Computed properties of Ba2CuBr6 (I4/mmm)

Ba2CuBr6 was built from Ba2CuF6 (I4/mmm) by replacing F by Br.

Structure relaxed by r2SCAN in the program VASP. Relaxed separately: PBEsol (GPAW), the machine-learned potential SevenNet-0 and OFR2 (VASP).

Computing times, on virtual CPUs of a shared Intel Xeon server
Method | k-points | One run
r2SCAN (VASP) | 6×6×6 | not given
r2SCAN (GPAW) | 6×6×6 | 7.8 min on 8 CPUs
PBEsol (GPAW) | 6×6×6 | 2.6 min on 8 CPUs
TPSS (VASP) | 6×6×6 | not given
OFR2 (VASP) | 6×6×6 | not given
SevenNet-0 | n/a | under 1 s on 1 CPU
PBEsol+DMFT (w2dynamics) | 8×8×8 | not given
One run is the wall time to compute the 9-atom cell from scratch, at fixed geometry with those k-points, plus any analysis of its bands, orbitals and charges, which differs between methods. DMFT's k-points and times are for primitive cells, which can have fewer atoms, and one run covers its bands and all the iterations of its loop.

A machine-learned potential finds that this structure, once disturbed, distorts and gains at least 42 meV per atom. The formation energy's elemental references include the Br2 molecule. OFR2 is an orbital-free form of r2SCAN, made for metals, which takes the density's Laplacian in place of the kinetic energy density. The density of states is a broadened average over interpolated bands, and can be 20% or more from the value at the Fermi level itself.

Property | r2SCAN | PBEsol | SevenNet-0 | OFR2
Formation energy (eV/atom) | −1.887 | −1.687 | −1.647 | n/a
Volume per atom (Å³) | 30.00 | 28.65 | 30.34 | 28.54
Density of states at E_F (states/eV per atom) | 0.34 | 0.33 | n/a | 0.34

It has no band gap in r2SCAN, and the states at the Fermi level are mainly Cu d and Br p. The hybrid HSE06 in the program VASP has no result, as it failed a test of convergence. Dynamical mean-field theory (PBEsol+DMFT in w2dynamics; U = 9.4 eV and J = 0.98 eV on Cu d; a static U of 3 eV on Br p) describes the paramagnet at 600 K. Such results depend on U and J, and some true Mott insulators stay metals. The paramagnet is a Fermi liquid. It has a mass enhancement of 1.0 and no large unscreened d moment.

At 0 K, SevenNet-0 finds almost no stiffness against one strain.

data_Ba2CuBr6
_symmetry_space_group_name_H-M 'I4/mmm'
_symmetry_Int_Tables_number 139
_cell_length_a 5.265
_cell_length_b 5.265
_cell_length_c 19.477
_cell_angle_alpha 90
_cell_angle_beta 90
_cell_angle_gamma 90
loop_
_atom_site_label
_atom_site_fract_x
_atom_site_fract_y
_atom_site_fract_z
Br1 0 0.5 0
Br2 0 0.5 0.25
Br3 0 0 0.1215
Cu1 0 0 0
Ba1 0 0 0.3561